MgSn2ZnO4 (Imm2)

The starting structure is that of SnO (P4/nmm), with 1/4 of the Sn replaced by Zn and 1/4 of the Sn replaced by Mg in one ordered arrangement.

Method
VASP relaxed the cell in HSE06+D3, with PBE PAW potentials (O, Mg, Zn, Sn_d), a 520 eV cutoff, Gaussian smearing of 0.02 eV, 25% exact exchange screened at 0.2 1/Å, and energies, forces and stresses corrected to twice the k-points along each axis by r2SCAN's change. That geometry also served for G0W0@HSE06 (VASP). A copy was also relaxed with r2SCAN+D3(BJ) (VASP).

Computing times, on virtual CPUs of a shared Intel Xeon server
Method | k-points | One run
HSE06+D3 (VASP) | 3×3×3 | 5.8 min on 4 CPUs
r2SCAN+D3(BJ) (VASP) | 7×7×7 | 4.3 min on 8 CPUs
mBJ (VASP) | 7×7×7 | 4.3 min on 2 CPUs
RS-DDH (VASP) | 4×4×4 | 11 min on 16 CPUs
G0W0@HSE06 (VASP) | 3×3×3 | 30 min on 16 CPUs
evGW0@r2SCAN (VASP) | 3×3×3 | 24 min on 16 CPUs
One run is the wall time to compute the 8-atom cell from scratch, at fixed geometry with those k-points, plus any analysis of its bands, orbitals and charges, which differs between methods. One run of RS-DDH (VASP) leaves out the run for its permittivity. Semilocal runs correct the energies, forces and stresses of HSE06+D3 (VASP) for a coarse k-mesh, and a single run's time leaves them out.

A machine-learned potential finds that this structure, once disturbed, distorts and gains at least 102 meV per atom. The G0W0@HSE06 k-mesh misses a band edge, which was reached by a step of 0.77 eV along the r2SCAN+D3(BJ) bands. HSE06+D3 (VASP): In tests on layered crystals, this functional mostly had a layer's own lattice within 1%, but put the layers 2 to 3% too far apart. The HSE06+D3 k-mesh is coarse, which can put its gap about 0.05 eV off.

Structure
data_MgSn2ZnO4
_symmetry_space_group_name_H-M 'Imm2'
_symmetry_Int_Tables_number 44
_cell_length_a 5.446
_cell_length_b 5.532
_cell_length_c 8.846
_cell_angle_alpha 90
_cell_angle_beta 90
_cell_angle_gamma 90
loop_
_atom_site_label
_atom_site_fract_x
_atom_site_fract_y
_atom_site_fract_z
O1 0.2493 0.2578 0.2512
Mg1 0 0 0.2827
Zn1 0.5 0 0.213
Sn1 0 0 0.8724
Sn2 0 0.5 0.127

Stability
At 0 K, the machine-learned potential SevenNet-l3i5+D3(BJ) finds it unstable against strain.

Properties
Method | Band gap (eV) | Formation energy (eV/atom) | Volume per atom (Å³) | Harmonic-mean electron mass (m_e)
HSE06+D3 | 2.27 | n/a | 16.66 | n/a
G0W0@HSE06 | 3.05 | n/a | n/a | n/a
r2SCAN+D3(BJ) | 1.83 | −1.645 | 16.38 | 0.271

In HSE06+D3 the gap is indirect. The self-consistent evGW0@r2SCAN in the program VASP gives a band gap of 2.91 eV.